Relaxed structures: Na3TaNb2O9

Biaxial strain was applied to Na3TaNb2O9 in the (0001) plane. Positive strain is tensile. Indices refer to the conventional cell of the ordered crystal (P-3m1). On the cubic axes of the simpler crystal in which Nb and Ta aren't told apart, (0001) is of the type {111}. The atoms and the rest of the lattice relaxed, so that the only stress is the imposed one.

Na3TaNb2O9 (P-3m1), +1% biaxial strain in the (0001) plane, relaxed in PBE (GPAW):
{"group": "P-3m1", "cell": {"a": 5.674, "c": 6.818}, "sites": [["Na", "1a", 0, 0, 0], ["Na", "2d", "1/3", "2/3", 0.6679], ["Nb", "2d", "1/3", "2/3", 0.1663], ["O", "3e", 0, 0.5, 0], ["O", "6i", 0.167, 0.3339, 0.3327], ["Ta", "1b", 0, 0, 0.5]]}

Na3TaNb2O9 (P-3m1), +2% biaxial strain in the (0001) plane, relaxed in PBE (GPAW):
{"group": "P-3m1", "cell": {"a": 5.731, "c": 6.757}, "sites": [["Na", "1b", 0, 0, 0.5], ["Na", "2d", "1/3", "2/3", 0.8325], ["Nb", "2d", "1/3", "2/3", 0.3337], ["O", "3f", 0, 0.5, 0.5], ["O", "6i", 0.1669, 0.3338, 0.1672], ["Ta", "1a", 0, 0, 0]]}

Na3TaNb2O9 (P-3m1), +3% biaxial strain in the (0001) plane, relaxed in PBE (GPAW):
{"group": "P-3m1", "cell": {"a": 5.787, "c": 6.699}, "sites": [["Na", "1b", 0, 0, 0.5], ["Na", "2d", "1/3", "2/3", 0.1672], ["Nb", "2d", "1/3", "2/3", 0.6663], ["O", "3f", 0, 0.5, 0.5], ["O", "6i", 0.1669, 0.3338, 0.8328], ["Ta", "1a", 0, 0, 0]]}

Na3TaNb2O9 (P-3m1), +3% biaxial strain in the (0001) plane, other dimensions held, relaxed in PBE (GPAW):
{"group": "P-3m1", "cell": {"a": 5.787, "c": 6.881}, "sites": [["Na", "1b", 0, 0, 0.5], ["Na", "2d", "1/3", "2/3", 0.1681], ["Nb", "2d", "1/3", "2/3", 0.6665], ["O", "3f", 0, 0.5, 0.5], ["O", "6i", 0.1668, 0.3336, 0.8329], ["Ta", "1a", 0, 0, 0]]}
